Relaxed structures: LaPtAs

In LaPtAs, every Pt atom was replaced by Ni or Pd. Each began in the structure of LaPtAs, and the atoms and the lattice relaxed within its symmetry.

LaPtAs (I41md), relaxed in rev-vdW-DF2 (VASP):
{"group": "I4_1md", "cell": {"a": 4.221, "c": 15.248}, "sites": [["As", "4a", 0, 0, 0.4175], ["La", "4a", 0, 0, 0], ["Pt", "4a", 0, 0, 0.5823]]}

LaPtAs (I41md), relaxed in MS-PBEl (VASP):
{"group": "I4_1md", "cell": {"a": 4.234, "c": 15.044}, "sites": [["As", "4a", 0, 0, 0.4171], ["La", "4a", 0, 0, 0.9996], ["Pt", "4a", 0, 0, 0.5831]]}

LaNiAs (I41md), relaxed in PBEsol (our DFT code):
{"group": "I4_1md", "cell": {"a": 4.095, "c": 14.219}, "sites": [["As", "4a", 0, 0, 0.4166], ["La", "4a", 0, 0, 0.9986], ["Ni", "4a", 0, 0, 0.5846]]}

LaNiAs (I41md), relaxed in rev-vdW-DF2 (VASP):
{"group": "I4_1md", "cell": {"a": 4.125, "c": 14.404}, "sites": [["As", "4a", 0, 0, 0.4166], ["La", "4a", 0, 0, 0.999], ["Ni", "4a", 0, 0, 0.5842]]}

LaNiAs (I41md), relaxed in r2SCAN+rVV10 (our DFT code):
{"group": "I4_1md", "cell": {"a": 4.128, "c": 14.299}, "sites": [["As", "4a", 0, 0, 0.4165], ["La", "4a", 0, 0, 0.9985], ["Ni", "4a", 0, 0, 0.5849]]}

LaNiAs (I41md), relaxed in MS-PBEl (VASP):
{"group": "I4_1md", "cell": {"a": 4.134, "c": 14.283}, "sites": [["As", "4a", 0, 0, 0.4165], ["La", "4a", 0, 0, 0.9983], ["Ni", "4a", 0, 0, 0.585]]}

LaNiAs (I41md), relaxed in HSE06 (our DFT code):
{"group": "I4_1md", "cell": {"a": 4.121, "c": 14.413}, "sites": [["As", "4a", 0, 0, 0.4163], ["La", "4a", 0, 0, 0.9993], ["Ni", "4a", 0, 0, 0.5842]]}

LaPdAs (I41md), relaxed in rev-vdW-DF2 (VASP):
{"group": "I4_1md", "cell": {"a": 4.205, "c": 15.333}, "sites": [["As", "4a", 0, 0, 0.4179], ["La", "4a", 0, 0, 0], ["Pd", "4a", 0, 0, 0.5819]]}

LaPdAs (I41md), relaxed in MS-PBEl (VASP):
{"group": "I4_1md", "cell": {"a": 4.222, "c": 15.173}, "sites": [["As", "4a", 0, 0, 0.4174], ["La", "4a", 0, 0, 0.9996], ["Pd", "4a", 0, 0, 0.5827]]}

LaNiAs (I41md), held on the lattice of LaPtAs, relaxed in r2SCAN (our DFT code):
{"group": "I4_1md", "cell": {"a": 4.242, "c": 15.164}, "sites": [["As", "4a", 0, 0, 0.416], ["La", "4a", 0, 0, 0.9998], ["Ni", "4a", 0, 0, 0.5841]]}

LaNiAs (I41md), held on the lattice of LaPtAs, relaxed in PBEsol (our DFT code):
{"group": "I4_1md", "cell": {"a": 4.195, "c": 15.055}, "sites": [["As", "4a", 0, 0, 0.4162], ["La", "4a", 0, 0, 0.0001], ["Ni", "4a", 0, 0, 0.5835]]}

LaNiAs (I41md), held on the lattice of LaPtAs, relaxed in rev-vdW-DF2 (VASP):
{"group": "I4_1md", "cell": {"a": 4.221, "c": 15.248}, "sites": [["As", "4a", 0, 0, 0.4163], ["La", "4a", 0, 0, 0.0005], ["Ni", "4a", 0, 0, 0.5831]]}

LaNiAs (I41md), held on the lattice of LaPtAs, relaxed in r2SCAN+rVV10 (our DFT code):
{"group": "I4_1md", "cell": {"a": 4.223, "c": 15.115}, "sites": [["As", "4a", 0, 0, 0.416], ["La", "4a", 0, 0, 0.9999], ["Ni", "4a", 0, 0, 0.5839]]}

LaNiAs (I41md), held on the lattice of LaPtAs, relaxed in MS-PBEl (VASP):
{"group": "I4_1md", "cell": {"a": 4.234, "c": 15.044}, "sites": [["As", "4a", 0, 0, 0.4163], ["La", "4a", 0, 0, 0.9996], ["Ni", "4a", 0, 0, 0.5839]]}

LaNiAs (I41md), held on the lattice of LaPtAs, relaxed in HSE06 (our DFT code):
{"group": "I4_1md", "cell": {"a": 4.231, "c": 15.125}, "sites": [["As", "4a", 0, 0, 0.416], ["La", "4a", 0, 0, 0], ["Ni", "4a", 0, 0, 0.5838]]}
